Relaxed structures: TiAl3

Films of TiAl3 with (100) faces were cut to different thicknesses. Each has the bulk's composition, and bare surfaces. The in-plane lattice was held at the bulk's, and all atoms relaxed.

The (100) surface of TiAl3 (I4/mmm), 5.8 Å film, relaxed in PBE (VASP):
12
Lattice="3.8459 0 0 0 8.6126 0 0 0 16.8459" pbc="T T F"
Al 0 2.194 6.469
Ti 1.923 4.306 6.487
Al 0 6.418 6.469
Al 1.923 0 6.552
Ti 0 0 8.423
Al 1.923 2.168 8.423
Al 0 4.306 8.423
Al 1.923 6.445 8.423
Al 1.923 0 10.293
Al 0 2.194 10.377
Ti 1.923 4.306 10.358
Al 0 6.418 10.377

The (100) surface of TiAl3 (I4/mmm), 7.7 Å film, relaxed in PBE (VASP):
16
Lattice="3.8459 0 0 0 8.6126 0 0 0 18.7688" pbc="T T F"
Al 1.923 0 6.524
Al 0 2.189 6.452
Ti 1.923 4.306 6.502
Al 0 6.424 6.452
Ti 0 0 8.439
Al 1.923 2.147 8.393
Al 0 4.306 8.406
Al 1.923 6.466 8.393
Ti 1.923 4.306 10.33
Al 1.923 0 10.363
Al 0 2.159 10.376
Al 0 6.453 10.376
Al 0 4.306 12.245
Ti 0 0 12.267
Al 1.923 2.117 12.316
Al 1.923 6.495 12.316

The (100) surface of TiAl3 (I4/mmm), 9.6 Å film, relaxed in PBE (VASP):
20
Lattice="3.8459 0 0 0 8.6126 0 0 0 20.6918" pbc="T T F"
Al 0 2.186 6.447
Al 0 6.426 6.447
Al 1.923 0 6.533
Ti 1.923 4.306 6.493
Ti 0 0 8.446
Al 1.923 2.152 8.386
Al 0 4.306 8.396
Al 1.923 6.461 8.386
Al 1.923 0 10.346
Al 0 2.16 10.346
Ti 1.923 4.306 10.346
Al 0 6.453 10.346
Ti 0 0 12.246
Al 1.923 2.152 12.306
Al 0 4.306 12.295
Al 1.923 6.461 12.306
Al 1.923 0 14.159
Al 0 2.186 14.245
Ti 1.923 4.306 14.199
Al 0 6.426 14.245

The (100) surface of TiAl3 (I4/mmm), 11.5 Å film, relaxed in PBE (VASP):
24
Lattice="3.8459 0 0 0 8.6126 0 0 0 22.6147" pbc="T T F"
Al 0 2.185 6.449
Al 0 6.427 6.449
Al 1.923 0 6.523
Ti 1.923 4.306 6.497
Ti 0 0 8.437
Al 1.923 2.153 8.384
Al 0 4.306 8.396
Al 1.923 6.459 8.384
Al 1.923 0 10.335
Al 0 2.157 10.34
Al 0 6.455 10.34
Ti 1.923 4.306 10.354
Ti 0 0 12.261
Al 1.923 2.149 12.275
Al 0 4.306 12.279
Al 1.923 6.464 12.275
Al 1.923 0 14.219
Al 0 2.153 14.231
Ti 1.923 4.306 14.178
Al 0 6.46 14.231
Ti 0 0 16.118
Al 0 4.306 16.091
Al 1.923 2.121 16.165
Al 1.923 6.492 16.165
